Relaxed structures: ZnO

Biaxial strain was applied to ZnO in the (0001) plane. Positive strain is tensile. The atoms and the rest of the lattice relaxed, so that the only stress is the imposed one.

ZnO (P3m1), relaxed in r2SCAN (VASP):
{"group": "P3m1", "cell": {"a": 3.237, "c": 15.719}, "sites": [["O", "1a", 0, 0, 0.126], ["O", "1a", 0, 0, 0.4593], ["O", "1a", 0, 0, 0.7926], ["O", "1b", "1/3", "2/3", 0.2925], ["O", "1b", "1/3", "2/3", 0.6259], ["O", "1c", "2/3", "1/3", 0.9592], ["Zn", "1a", 0, 0, 0.3334], ["Zn", "1a", 0, 0, 0.6664], ["Zn", "1a", 0, 0, 0], ["Zn", "1b", "1/3", "2/3", 0.1664], ["Zn", "1b", "1/3", "2/3", 0.5002], ["Zn", "1c", "2/3", "1/3", 0.8334]]}

ZnO (P3m1), relaxed in PBEsol (VASP):
{"group": "P3m1", "cell": {"a": 3.232, "c": 15.718}, "sites": [["O", "1a", 0, 0, 0.126], ["O", "1a", 0, 0, 0.4591], ["O", "1a", 0, 0, 0.7926], ["O", "1b", "1/3", "2/3", 0.2926], ["O", "1b", "1/3", "2/3", 0.6257], ["O", "1c", "2/3", "1/3", 0.9591], ["Zn", "1a", 0, 0, 0], ["Zn", "1a", 0, 0, 0.3334], ["Zn", "1a", 0, 0, 0.6666], ["Zn", "1b", "1/3", "2/3", 0.1668], ["Zn", "1b", "1/3", "2/3", 0.5], ["Zn", "1c", "2/3", "1/3", 0.8334]]}

ZnO (P3m1), relaxed in BLYP (SIESTA):
{"group": "P3m1", "cell": {"a": 3.299, "c": 16.086}, "sites": [["O", "1a", 0, 0, 0.1257], ["O", "1a", 0, 0, 0.4591], ["O", "1a", 0, 0, 0.7922], ["O", "1b", "1/3", "2/3", 0.2926], ["O", "1b", "1/3", "2/3", 0.6256], ["O", "1c", "2/3", "1/3", 0.9591], ["Zn", "1a", 0, 0, 0.3337], ["Zn", "1a", 0, 0, 0.6664], ["Zn", "1a", 0, 0, 0.9999], ["Zn", "1b", "1/3", "2/3", 0.1672], ["Zn", "1b", "1/3", "2/3", 0.5002], ["Zn", "1c", "2/3", "1/3", 0.8336]]}

ZnO (P3m1), +1.2% biaxial strain in the (0001) plane, relaxed in r2SCAN (VASP):
{"group": "P3m1", "cell": {"a": 3.276, "c": 15.548}, "sites": [["O", "1a", 0, 0, 0.127], ["O", "1a", 0, 0, 0.4601], ["O", "1a", 0, 0, 0.7936], ["O", "1b", "1/3", "2/3", 0.2936], ["O", "1b", "1/3", "2/3", 0.6266], ["O", "1c", "2/3", "1/3", 0.9601], ["Zn", "1a", 0, 0, 0.3324], ["Zn", "1a", 0, 0, 0.6655], ["Zn", "1a", 0, 0, 0.999], ["Zn", "1b", "1/3", "2/3", 0.1659], ["Zn", "1b", "1/3", "2/3", 0.499], ["Zn", "1c", "2/3", "1/3", 0.8324]]}

ZnO (P3m1), +1.2% biaxial strain in the (0001) plane, relaxed in PBEsol (VASP):
{"group": "P3m1", "cell": {"a": 3.271, "c": 15.537}, "sites": [["O", "1a", 0, 0, 0.127], ["O", "1a", 0, 0, 0.4601], ["O", "1a", 0, 0, 0.7936], ["O", "1b", "1/3", "2/3", 0.2936], ["O", "1b", "1/3", "2/3", 0.6266], ["O", "1c", "2/3", "1/3", 0.9601], ["Zn", "1a", 0, 0, 0.3324], ["Zn", "1a", 0, 0, 0.6655], ["Zn", "1a", 0, 0, 0.999], ["Zn", "1b", "1/3", "2/3", 0.1659], ["Zn", "1b", "1/3", "2/3", 0.499], ["Zn", "1c", "2/3", "1/3", 0.8324]]}

ZnO (P3m1), +1.2% biaxial strain in the (0001) plane, relaxed in BLYP (SIESTA):
{"group": "P3m1", "cell": {"a": 3.338, "c": 15.925}, "sites": [["O", "1a", 0, 0, 0.1265], ["O", "1a", 0, 0, 0.4599], ["O", "1a", 0, 0, 0.793], ["O", "1b", "1/3", "2/3", 0.2934], ["O", "1b", "1/3", "2/3", 0.6264], ["O", "1c", "2/3", "1/3", 0.9599], ["Zn", "1a", 0, 0, 0.3329], ["Zn", "1a", 0, 0, 0.6655], ["Zn", "1a", 0, 0, 0.999], ["Zn", "1b", "1/3", "2/3", 0.1664], ["Zn", "1b", "1/3", "2/3", 0.4995], ["Zn", "1c", "2/3", "1/3", 0.833]]}

ZnO (P3m1), +2.4% biaxial strain in the (0001) plane, relaxed in r2SCAN (VASP):
{"group": "P3m1", "cell": {"a": 3.315, "c": 15.338}, "sites": [["O", "1a", 0, 0, 0.1283], ["O", "1a", 0, 0, 0.4612], ["O", "1a", 0, 0, 0.7948], ["O", "1b", "1/3", "2/3", 0.2948], ["O", "1b", "1/3", "2/3", 0.6277], ["O", "1c", "2/3", "1/3", 0.9612], ["Zn", "1a", 0, 0, 0.3313], ["Zn", "1a", 0, 0, 0.6643], ["Zn", "1a", 0, 0, 0.9978], ["Zn", "1b", "1/3", "2/3", 0.1649], ["Zn", "1b", "1/3", "2/3", 0.4978], ["Zn", "1c", "2/3", "1/3", 0.8313]]}

ZnO (P3m1), +2.4% biaxial strain in the (0001) plane, relaxed in PBEsol (VASP):
{"group": "P3m1", "cell": {"a": 3.31, "c": 15.354}, "sites": [["O", "1a", 0, 0, 0.1281], ["O", "1a", 0, 0, 0.4611], ["O", "1a", 0, 0, 0.7945], ["O", "1b", "1/3", "2/3", 0.2946], ["O", "1b", "1/3", "2/3", 0.6275], ["O", "1c", "2/3", "1/3", 0.961], ["Zn", "1a", 0, 0, 0.3315], ["Zn", "1a", 0, 0, 0.6645], ["Zn", "1a", 0, 0, 0.998], ["Zn", "1b", "1/3", "2/3", 0.1651], ["Zn", "1b", "1/3", "2/3", 0.4979], ["Zn", "1c", "2/3", "1/3", 0.8315]]}

ZnO (P3m1), +2.4% biaxial strain in the (0001) plane, relaxed in BLYP (SIESTA):
{"group": "P3m1", "cell": {"a": 3.378, "c": 15.741}, "sites": [["O", "1a", 0, 0, 0.1274], ["O", "1a", 0, 0, 0.4607], ["O", "1a", 0, 0, 0.7938], ["O", "1b", "1/3", "2/3", 0.2943], ["O", "1b", "1/3", "2/3", 0.6272], ["O", "1c", "2/3", "1/3", 0.9607], ["Zn", "1a", 0, 0, 0.3321], ["Zn", "1a", 0, 0, 0.6645], ["Zn", "1a", 0, 0, 0.9981], ["Zn", "1b", "1/3", "2/3", 0.1657], ["Zn", "1b", "1/3", "2/3", 0.4986], ["Zn", "1c", "2/3", "1/3", 0.8322]]}

ZnO (P3m1), +3.6% biaxial strain in the (0001) plane, relaxed in r2SCAN (VASP):
{"group": "P3m1", "cell": {"a": 3.354, "c": 15.159}, "sites": [["O", "1a", 0, 0, 0.1292], ["O", "1a", 0, 0, 0.4621], ["O", "1a", 0, 0, 0.7957], ["O", "1b", "1/3", "2/3", 0.2957], ["O", "1b", "1/3", "2/3", 0.6285], ["O", "1c", "2/3", "1/3", 0.962], ["Zn", "1a", 0, 0, 0.3304], ["Zn", "1a", 0, 0, 0.6634], ["Zn", "1a", 0, 0, 0.9969], ["Zn", "1b", "1/3", "2/3", 0.164], ["Zn", "1b", "1/3", "2/3", 0.4969], ["Zn", "1c", "2/3", "1/3", 0.8305]]}

ZnO (P3m1), +3.6% biaxial strain in the (0001) plane, relaxed in PBEsol (VASP):
{"group": "P3m1", "cell": {"a": 3.349, "c": 15.166}, "sites": [["O", "1a", 0, 0, 0.1292], ["O", "1a", 0, 0, 0.462], ["O", "1a", 0, 0, 0.7955], ["O", "1b", "1/3", "2/3", 0.2957], ["O", "1b", "1/3", "2/3", 0.6283], ["O", "1c", "2/3", "1/3", 0.962], ["Zn", "1a", 0, 0, 0.3306], ["Zn", "1a", 0, 0, 0.6633], ["Zn", "1a", 0, 0, 0.997], ["Zn", "1b", "1/3", "2/3", 0.1643], ["Zn", "1b", "1/3", "2/3", 0.4969], ["Zn", "1c", "2/3", "1/3", 0.8306]]}

ZnO (P3m1), +3.6% biaxial strain in the (0001) plane, relaxed in BLYP (SIESTA):
{"group": "P3m1", "cell": {"a": 3.418, "c": 15.548}, "sites": [["O", "1a", 0, 0, 0.1282], ["O", "1a", 0, 0, 0.4615], ["O", "1a", 0, 0, 0.7948], ["O", "1b", "1/3", "2/3", 0.295], ["O", "1b", "1/3", "2/3", 0.6281], ["O", "1c", "2/3", "1/3", 0.9616], ["Zn", "1a", 0, 0, 0.3312], ["Zn", "1a", 0, 0, 0.6638], ["Zn", "1a", 0, 0, 0.9972], ["Zn", "1b", "1/3", "2/3", 0.1647], ["Zn", "1b", "1/3", "2/3", 0.4978], ["Zn", "1c", "2/3", "1/3", 0.8313]]}

ZnO (P3m1), +3.6% biaxial strain in the (0001) plane, other dimensions held, relaxed in r2SCAN (VASP):
{"group": "P3m1", "cell": {"a": 3.354, "c": 15.719}, "sites": [["O", "1a", 0, 0, 0.1273], ["O", "1a", 0, 0, 0.4605], ["O", "1a", 0, 0, 0.794], ["O", "1b", "1/3", "2/3", 0.2941], ["O", "1b", "1/3", "2/3", 0.6267], ["O", "1c", "2/3", "1/3", 0.9605], ["Zn", "1a", 0, 0, 0.3324], ["Zn", "1a", 0, 0, 0.665], ["Zn", "1a", 0, 0, 0.9984], ["Zn", "1b", "1/3", "2/3", 0.1656], ["Zn", "1b", "1/3", "2/3", 0.4983], ["Zn", "1c", "2/3", "1/3", 0.8325]]}

ZnO (P3m1), +3.6% biaxial strain in the (0001) plane, other dimensions held, relaxed in PBEsol (VASP):
{"group": "P3m1", "cell": {"a": 3.349, "c": 15.719}, "sites": [["O", "1a", 0, 0, 0.1274], ["O", "1a", 0, 0, 0.4604], ["O", "1a", 0, 0, 0.7938], ["O", "1b", "1/3", "2/3", 0.294], ["O", "1b", "1/3", "2/3", 0.6268], ["O", "1c", "2/3", "1/3", 0.9603], ["Zn", "1a", 0, 0, 0.3322], ["Zn", "1a", 0, 0, 0.6651], ["Zn", "1a", 0, 0, 0.9987], ["Zn", "1b", "1/3", "2/3", 0.1658], ["Zn", "1b", "1/3", "2/3", 0.4986], ["Zn", "1c", "2/3", "1/3", 0.8322]]}

ZnO (P3m1), +3.6% biaxial strain in the (0001) plane, other dimensions held, relaxed in BLYP (SIESTA):
{"group": "P3m1", "cell": {"a": 3.418, "c": 16.089}, "sites": [["O", "1a", 0, 0, 0.1268], ["O", "1a", 0, 0, 0.4601], ["O", "1a", 0, 0, 0.7933], ["O", "1b", "1/3", "2/3", 0.2936], ["O", "1b", "1/3", "2/3", 0.6266], ["O", "1c", "2/3", "1/3", 0.9602], ["Zn", "1a", 0, 0, 0.3326], ["Zn", "1a", 0, 0, 0.6653], ["Zn", "1a", 0, 0, 0.9988], ["Zn", "1b", "1/3", "2/3", 0.1661], ["Zn", "1b", "1/3", "2/3", 0.4991], ["Zn", "1c", "2/3", "1/3", 0.8328]]}
